Computed properties of AlIn2GaO4F4 (Cm)

AlIn2GaO4F4 was built from GaSF (P3m1) by replacing 25% of the Ga by Al in an ordered pattern, then replacing S by O, then replacing 66.7% of the Ga by In in an ordered pattern.

How was it computed?
PBEsol: plane-wave DFT, gave the structure
HSE06: hybrid DFT, relaxed for itself
HISS+SOC: hybrid DFT, relaxed for itself

Computing times, on virtual CPUs of a shared AMD EPYC server
Method | k-points | One run
PBEsol | 7×5×5 | 60 s on 1 CPU
r2SCAN | 7×5×5 | 53 s on 1 CPU
HSE06 | 4×3×3 | 88 s on 1 CPU
HISS+SOC | 4×3×3 | 3.6 min on 4 CPUs
One run is the wall time to compute the 12-atom cell from scratch, at fixed geometry with those k-points, plus any analysis of its bands, orbitals and charges, which differs between methods. Semilocal runs correct the energies, forces and stresses of HSE06 and HISS+SOC for a coarse k-mesh, and a single run's time leaves them out.

A machine-learned potential finds that this structure, once disturbed, distorts and gains at least 14 meV per atom. HISS is a doubly range-separated hybrid on PBE, with exact exchange only at middle range. The HSE06 k-mesh is coarse, which can put its gap about 0.05 eV off.

Where are the atoms?
Monoclinic, Cm (No. 8), with a = 11.720 Å, b = 6.625 Å, c = 4.139 Å, β = 90.0°
F 2a (0.9921, 0, 0.607), 4b (0.2608, 0.242, 0.613), 2a (0.4899, 0, 0.610)
O 4b (0.4301, 0.258, 0.113), 2a (0.6534, 0, 0.115), 2a (0.1480, 0, 0.113)
Al 2a (0.9993, 0, 0.191)
In 4b (0.2521, 0.248, 0.112)
Ga 2a (0.4980, 0, 0.063)

What does the calculation predict?
Property | PBEsol | HSE06 | HISS+SOC
Band gap (eV) | 1.58 | 3.63 | 4.86
Formation energy (eV/atom) | −2.221 | −2.315 | n/a
Volume per atom (Å³) | 13.39 | 13.40 | 13.15
Bulk modulus (GPa) | n/a | 122 | n/a
Harmonic-mean electron mass (m_e) | 0.312 | 0.357 | 0.392
Mean electronic permittivity | 3.18 | n/a | n/a

In PBEsol the gap is indirect; the valence edge is mainly O p and F p.

What is known of its stability?
At 0 K, PBEsol finds almost no stiffness against one strain, though r2SCAN in a DFT program finds no imaginary vibration at the zone centre.